Computed properties of WMo3C4 (P2/m)

WMo3C4 was modelled from WMo3N4 (P2/m; itself made from MoN by substitution) by replacing N by C.

We optimised the atoms and lattice with plane-wave PBE, keeping the symmetry. For comparison we relaxed it with the machine-learned potential PET-OMat-S.

Computing times, on virtual CPUs of a shared Intel Xeon (Granite Rapids) server
Method | k-points | One run
PBE | 7×13×6 | 85 s on 1 CPU
r2SCAN | 7×13×6 | 3.1 min on 1 CPU
PET-OMat-S | n/a | under 1 s on 1 CPU
One run is the wall time to compute the 8-atom cell from scratch, at fixed geometry with those k-points, plus any analysis of its bands, orbitals and charges, which differs between methods.

The density of states is a broadened average over interpolated bands, and can be 20% or more from the value at the Fermi level itself. The formation energy's elemental references include diamond-cubic C.

Property | PBE | PET-OMat-S
Formation energy (eV/atom) | −0.032 | −0.012
Volume per atom (Å³) | 10.53 | 10.55
Bulk modulus (GPa) | 349 | 341
Density of states at E_F (states/eV per atom) | 0.36 | n/a
Shear modulus (GPa) | 223 | 223
Highest phonon at Γ (cm⁻¹) | 691 | 692

It has no band gap in PBE, and the states at the Fermi level are mainly Mo d and C p.

At 0 K, PBE finds no imaginary vibration at the zone centre.

The crystal is monoclinic (P2/m). Its primitive cell in fractional coordinates:
a, b, c = 5.049, 2.917, 5.72 Å; α, β, γ = 90°, 90°, 90°
C 0.8342 0.5 0.251
C 0.1658 0.5 0.749
C 0.3328 0 0.25
C 0.6672 0 0.75
Mo 0 0 0
Mo 0.5 0.5 0
Mo 0.5 0.5 0.5
W 0 0 0.5